Computed properties of Cr2CN (R-3m)

This crystal was modelled from Ti2CN (R-3m; itself made from TiN by substitution) by replacing Ti by Cr.

We optimised the atoms and lattice with plane-wave PBE in VASP, keeping the symmetry. For comparison we relaxed it with the machine-learned potential PET-OMat-S.

Computing times, on virtual CPUs of a shared server
Method | k-points | One run
PBE (VASP) | 15×15×15 | 4.4 min on 1 CPU
PET-OMat-S | n/a | under 1 s on 1 CPU
One run is the wall time to compute the 4-atom cell from scratch, at fixed geometry with those k-points, plus any analysis of its bands, orbitals and charges, which differs between methods.

A machine-learned potential finds that this structure, once disturbed, distorts and gains at least 12 meV per atom. The density of states is a broadened average over interpolated bands, and can be 20% or more from the value at the Fermi level itself. The formation energy's elemental references include diamond-cubic C. The Fermi velocity is from interpolated bands, which at times puts it 10 to 20% too low. Bulk Cr2CN was computed with parallel spins. At its relaxed geometry under PBE, the lower of two antiparallel starts ends about 15 meV per magnetic atom higher, and no other order was tried.

The crystal is trigonal (R-3m). Its primitive cell in fractional coordinates:
a, b, c = 2.896, 2.896, 5.057 Å; α, β, γ = 90°, 73.36°, 60°
C 0 0.5 0.5
N 0 0 0
Cr 0.505 0.2475 0.7425
Cr 0.495 0.7525 0.2575

At 0 K, PET-OMat-S finds it unstable, with imaginary vibration in a supercell of 32 atoms (down to 26i cm⁻¹).

Property | Method and value
Formation energy (eV/atom) | PBE gives −0.125, PET-OMat-S gives −0.129
Spin moment per atom (μB) | PBE gives 0.83
Volume per atom (Å³) | PBE gives 8.67, PET-OMat-S gives 8.64
Bulk modulus (GPa) | PET-OMat-S gives 163
Density of states at E_F (states/eV per atom) | PBE gives 0.70
Mean Fermi velocity (10⁵ m/s) | PBE gives 2.6

It has no band gap in PBE, and the states at the Fermi level are mainly Cr d.